Relaxed structures: Mg4HfAg5

Films of Mg4HfAg5 were cut with (110) or (101) faces. Each has the bulk's composition, and bare surfaces. Indices refer to the conventional cell of the ordered crystal (P4/mmm). On the cubic axes of the simpler crystal in which Mg and Hf aren't told apart, (110) is of the type {110} and (101) is of the type {510}. The in-plane lattice was held at the bulk's, and all atoms relaxed.

Mg4HfAg5 (P4/mmm), relaxed in r2SCAN:
{"group": "P4/mmm", "cell": {"a": 3.212, "c": 17.701}, "sites": [["Ag", "1d", 0.5, 0.5, 0.5], ["Ag", "2h", 0.5, 0.5, 0.1079], ["Ag", "2h", 0.5, 0.5, 0.3046], ["Hf", "1a", 0, 0, 0], ["Mg", "2g", 0, 0, 0.206], ["Mg", "2g", 0, 0, 0.4024]]}

Mg4HfAg5 (P4/mmm), relaxed in PBEsol:
{"group": "P4/mmm", "cell": {"a": 3.18, "c": 17.703}, "sites": [["Ag", "1d", 0.5, 0.5, 0.5], ["Ag", "2h", 0.5, 0.5, 0.1074], ["Ag", "2h", 0.5, 0.5, 0.3042], ["Hf", "1a", 0, 0, 0], ["Mg", "2g", 0, 0, 0.2054], ["Mg", "2g", 0, 0, 0.4022]]}

The (110) surface of Mg4HfAg5 (P4/mmm), 9.0 Å film, relaxed in r2SCAN:
40
Lattice="17.7013 0 0 0 4.5427 0 0 0 19.723" pbc="T T F"
Mg 3.619 2.271 6.338
Mg 7.142 2.271 6.292
Mg 10.559 2.271 6.292
Mg 14.082 2.271 6.338
Ag 5.446 0 6.539
Ag 8.851 0 6.538
Ag 12.255 0 6.539
Ag 1.871 0 6.626
Ag 15.83 0 6.626
Hf 0 2.271 6.723
Ag 5.425 2.271 8.64
Ag 8.851 2.271 8.631
Ag 12.276 2.271 8.64
Mg 3.722 0 8.719
Mg 13.979 0 8.719
Hf 0 0 8.828
Mg 7.142 0 8.763
Mg 10.56 0 8.763
Ag 2.029 2.271 8.753
Ag 15.672 2.271 8.753
Hf 0 2.271 10.895
Ag 2.029 0 10.97
Ag 15.672 0 10.97
Mg 3.722 2.271 11.004
Mg 7.142 2.271 10.96
Mg 10.56 2.271 10.96
Mg 13.979 2.271 11.004
Ag 5.425 0 11.083
Ag 8.851 0 11.092
Ag 12.276 0 11.083
Hf 0 0 13
Ag 1.871 2.271 13.097
Ag 15.83 2.271 13.097
Ag 5.446 2.271 13.184
Ag 8.851 2.271 13.185
Ag 12.255 2.271 13.184
Mg 3.619 0 13.385
Mg 7.142 0 13.431
Mg 10.559 0 13.431
Mg 14.082 0 13.385

The (110) surface of Mg4HfAg5 (P4/mmm), 9.0 Å film, relaxed in PBEsol:
40
Lattice="17.7051 0 0 0 4.4966 0 0 0 19.723" pbc="T T F"
Mg 3.614 2.248 6.349
Mg 7.145 2.248 6.293
Mg 10.56 2.248 6.293
Mg 14.091 2.248 6.349
Ag 5.448 0 6.573
Ag 8.853 0 6.576
Ag 12.257 0 6.573
Ag 1.867 0 6.67
Ag 15.839 0 6.67
Hf 0 2.248 6.783
Ag 5.428 2.248 8.629
Ag 8.853 2.248 8.626
Ag 12.277 2.248 8.629
Mg 3.73 0 8.734
Mg 13.975 0 8.734
Mg 7.143 0 8.78
Mg 10.562 0 8.78
Ag 2.033 2.248 8.764
Ag 15.672 2.248 8.764
Hf 0 0 8.86
Hf 0 2.248 10.863
Mg 7.143 2.248 10.943
Mg 10.562 2.248 10.943
Ag 2.033 0 10.959
Ag 15.672 0 10.959
Mg 3.73 2.248 10.989
Mg 13.975 2.248 10.989
Ag 5.428 0 11.094
Ag 8.853 0 11.097
Ag 12.277 0 11.094
Hf 0 0 12.94
Ag 1.867 2.248 13.053
Ag 8.853 2.248 13.147
Ag 15.839 2.248 13.053
Ag 5.448 2.248 13.15
Ag 12.257 2.248 13.15
Mg 3.614 0 13.374
Mg 7.145 0 13.43
Mg 10.56 0 13.43
Mg 14.091 0 13.374

The (101) surface of Mg4HfAg5 (P4/mmm), 12.5 Å film, relaxed in r2SCAN:
40
Lattice="17.9903 0 0 0 3.2122 0 0 0 24.8716" pbc="T T F"
Mg 10.464 0 6.296
Ag 1.631 1.606 6.797
Ag 4.703 1.606 6.993
Mg 14.1 0 7.097
Ag 8.39 1.606 7.381
Ag 11.931 1.606 8.035
Hf 17.589 0 8.16
Mg 3.097 0 8.589
Mg 6.398 0 8.624
Ag 15.321 1.606 9.009
Mg 9.774 0 9.294
Ag 1.223 1.606 10.007
Mg 13.158 0 10.072
Ag 4.704 1.606 10.369
Ag 7.758 1.606 10.605
Hf 16.924 0 11.04
Ag 11.086 1.606 11.224
Mg 2.763 0 11.748
Ag 14.586 1.606 11.955
Mg 6.066 0 12.288
Mg 9.168 0 12.583
Ag 0.647 1.606 12.917
Mg 12.471 0 13.124
Ag 4.147 1.606 13.648
Hf 16.3 0 13.831
Ag 7.475 1.606 14.266
Ag 10.53 1.606 14.503
Mg 2.075 0 14.8
Ag 14.011 1.606 14.864
Mg 5.459 0 15.578
Ag 17.902 1.606 15.862
Mg 8.836 0 16.248
Mg 12.136 0 16.283
Hf 15.634 0 16.712
Ag 3.302 1.606 16.837
Ag 6.843 1.606 17.491
Mg 1.134 0 17.775
Ag 10.531 1.606 17.879
Ag 13.602 1.606 18.074
Mg 4.769 0 18.575

The (101) surface of Mg4HfAg5 (P4/mmm), 12.5 Å film, relaxed in PBEsol:
40
Lattice="17.9883 0 0 0 3.1796 0 0 0 24.8716" pbc="T T F"
Mg 10.351 0 6.351
Ag 1.422 1.59 6.751
Mg 14.085 0 7.156
Ag 5.139 1.59 7.203
Ag 8.218 1.59 7.355
Ag 11.897 1.59 8.064
Hf 17.508 0 8.193
Mg 3.081 0 8.383
Mg 6.533 0 8.952
Ag 15.279 1.59 9.096
Mg 9.756 0 9.302
Ag 1.22 1.59 9.955
Mg 13.122 0 10.11
Ag 4.535 1.59 10.256
Ag 7.936 1.59 10.835
Hf 16.924 0 11.045
Ag 11.069 1.59 11.254
Mg 2.714 0 11.711
Ag 14.596 1.59 11.983
Mg 5.97 0 12.124
Mg 9.262 0 12.748
Ag 0.635 1.59 12.889
Mg 12.517 0 13.16
Ag 4.163 1.59 13.618
Hf 16.296 0 13.827
Ag 7.296 1.59 14.037
Ag 10.696 1.59 14.616
Mg 2.11 0 14.762
Ag 14.012 1.59 14.916
Mg 5.476 0 15.57
Ag 17.941 1.59 15.776
Mg 8.699 0 15.919
Mg 12.15 0 16.488
Hf 15.712 0 16.678
Ag 3.335 1.59 16.807
Ag 7.013 1.59 17.516
Mg 1.147 0 17.716
Ag 10.093 1.59 17.669
Ag 13.81 1.59 18.121
Mg 4.881 0 18.521
